Relaxed structures: Mg2Lu

Films of Mg2Lu with (10-10) faces were cut to different thicknesses. Each has the bulk's composition, and bare surfaces. The in-plane lattice was held at the bulk's, and all atoms relaxed.

Mg2Lu (P63/mmc), relaxed in r2SCAN:
{"group": "P6_3/mmc", "cell": {"a": 5.947, "c": 9.685}, "sites": [["Lu", "4f", "1/3", "2/3", 0.0628], ["Mg", "2a", 0, 0, 0], ["Mg", "6h", 0.171, 0.342, 0.75]]}

Mg2Lu (P63/mmc), relaxed in PBEsol:
{"group": "P6_3/mmc", "cell": {"a": 5.91, "c": 9.603}, "sites": [["Lu", "4f", "1/3", "2/3", 0.063], ["Mg", "2a", 0, 0, 0], ["Mg", "6h", 0.1711, 0.3423, 0.75]]}

The (10-10) surface of Mg2Lu (P63/mmc), 5.1 Å film, relaxed in r2SCAN:
12
Lattice="5.9469 0 0 0 9.6855 0 0 0 16.5039" pbc="T T F"
Mg 2.973 2.421 6.343
Lu 0 0.746 6.827
Lu 0 4.097 6.827
Mg 1.433 7.264 7.287
Mg 4.514 7.264 7.287
Mg 2.973 0 8.252
Mg 2.973 4.843 8.252
Mg 1.433 2.421 9.217
Mg 4.514 2.421 9.217
Lu 0 5.588 9.677
Lu 0 8.94 9.677
Mg 2.973 7.264 10.161

The (10-10) surface of Mg2Lu (P63/mmc), 5.1 Å film, relaxed in PBEsol:
12
Lattice="5.9104 0 0 0 9.6023 0 0 0 16.5039" pbc="T T F"
Mg 2.955 2.401 6.348
Lu 0 0.75 6.865
Lu 0 4.051 6.865
Mg 1.426 7.202 7.258
Mg 4.484 7.202 7.258
Mg 2.955 0 8.252
Mg 2.955 4.801 8.252
Mg 1.426 2.401 9.246
Mg 4.484 2.401 9.246
Lu 0 5.551 9.639
Lu 0 8.852 9.639
Mg 2.955 7.202 10.156

The (10-10) surface of Mg2Lu (P63/mmc), 10.2 Å film, relaxed in r2SCAN:
24
Lattice="5.9469 0 0 0 9.6855 0 0 0 21.6221" pbc="T T F"
Mg 2.973 2.421 6.307
Lu 0 0.723 6.765
Lu 0 4.12 6.765
Mg 1.425 7.264 7.274
Mg 4.522 7.264 7.274
Mg 2.973 4.86 8.231
Mg 2.973 9.668 8.231
Mg 1.468 2.421 9.154
Mg 4.479 2.421 9.154
Lu 0 5.448 9.929
Lu 0 9.08 9.929
Mg 2.973 7.264 9.959
Lu 2.973 0.606 11.694
Mg 0 2.421 11.663
Lu 2.973 4.237 11.694
Mg 1.505 7.264 12.468
Mg 4.442 7.264 12.468
Mg 0 0.017 13.391
Mg 0 4.826 13.391
Mg 1.548 2.421 14.348
Mg 4.399 2.421 14.348
Lu 2.973 5.565 14.857
Lu 2.973 8.963 14.857
Mg 0 7.264 15.315

The (10-10) surface of Mg2Lu (P63/mmc), 10.2 Å film, relaxed in PBEsol:
24
Lattice="5.9104 0 0 0 9.6023 0 0 0 21.6221" pbc="T T F"
Mg 2.955 2.401 6.328
Lu 0 0.723 6.834
Lu 0 4.078 6.834
Mg 1.421 7.202 7.267
Mg 4.489 7.202 7.267
Mg 2.955 4.812 8.248
Mg 2.955 9.591 8.248
Mg 1.461 2.401 9.188
Mg 4.449 2.401 9.188
Lu 0 5.399 9.934
Lu 0 9.004 9.934
Mg 2.955 7.202 9.952
Lu 2.955 0.598 11.688
Mg 0 2.401 11.67
Lu 2.955 4.203 11.688
Mg 1.494 7.202 12.434
Mg 4.417 7.202 12.434
Mg 0 0.011 13.374
Mg 0 4.79 13.374
Mg 1.534 2.401 14.355
Mg 4.377 2.401 14.355
Lu 2.955 5.524 14.789
Lu 2.955 8.879 14.789
Mg 0 7.202 15.294

The (10-10) surface of Mg2Lu (P63/mmc), 15.4 Å film, relaxed in r2SCAN:
36
Lattice="5.9469 0 0 0 9.6855 0 0 0 26.7404" pbc="T T F"
Mg 2.973 2.421 6.294
Lu 0 0.717 6.761
Lu 0 4.125 6.761
Mg 1.424 7.264 7.275
Mg 4.523 7.264 7.275
Mg 2.973 4.858 8.198
Mg 2.973 9.67 8.198
Mg 1.47 2.421 9.127
Mg 4.477 2.421 9.127
Lu 0 5.447 9.906
Mg 2.973 7.264 9.944
Lu 0 9.081 9.906
Lu 2.973 0.612 11.649
Mg 0 2.421 11.623
Lu 2.973 4.231 11.649
Mg 1.526 7.264 12.467
Mg 4.421 7.264 12.467
Mg 0 0 13.37
Mg 0 4.843 13.37
Mg 1.526 2.421 14.273
Mg 4.421 2.421 14.273
Lu 2.973 5.454 15.092
Mg 0 7.264 15.118
Lu 2.973 9.074 15.092
Lu 0 0.605 16.834
Mg 2.973 2.421 16.797
Lu 0 4.238 16.834
Mg 1.47 7.264 17.613
Mg 4.477 7.264 17.613
Mg 2.973 0.015 18.543
Mg 2.973 4.828 18.543
Mg 1.424 2.421 19.465
Mg 4.523 2.421 19.465
Lu 0 5.56 19.98
Lu 0 8.968 19.98
Mg 2.973 7.264 20.447

The (10-10) surface of Mg2Lu (P63/mmc), 15.4 Å film, relaxed in PBEsol:
36
Lattice="5.9104 0 0 0 9.6023 0 0 0 26.7404" pbc="T T F"
Mg 2.955 2.401 6.327
Lu 0 0.718 6.837
Lu 0 4.084 6.837
Mg 1.42 7.202 7.282
Mg 4.491 7.202 7.282
Mg 2.955 4.812 8.232
Mg 2.955 9.592 8.232
Mg 1.462 2.401 9.172
Mg 4.448 2.401 9.172
Lu 0 5.405 9.92
Lu 0 8.999 9.92
Mg 2.955 7.202 9.96
Mg 0 2.401 11.641
Lu 2.955 0.606 11.662
Lu 2.955 4.195 11.662
Mg 1.517 7.202 12.465
Mg 4.393 7.202 12.465
Mg 0 0 13.37
Mg 0 4.801 13.37
Mg 1.517 2.401 14.275
Mg 4.393 2.401 14.275
Lu 2.955 5.407 15.078
Mg 0 7.202 15.099
Lu 2.955 8.997 15.078
Lu 0 0.603 16.82
Mg 2.955 2.401 16.78
Lu 0 4.198 16.82
Mg 1.462 7.202 17.568
Mg 4.448 7.202 17.568
Mg 2.955 0.01 18.508
Mg 2.955 4.791 18.508
Mg 1.42 2.401 19.458
Mg 4.491 2.401 19.458
Lu 0 5.519 19.904
Lu 0 8.885 19.904
Mg 2.955 7.202 20.414
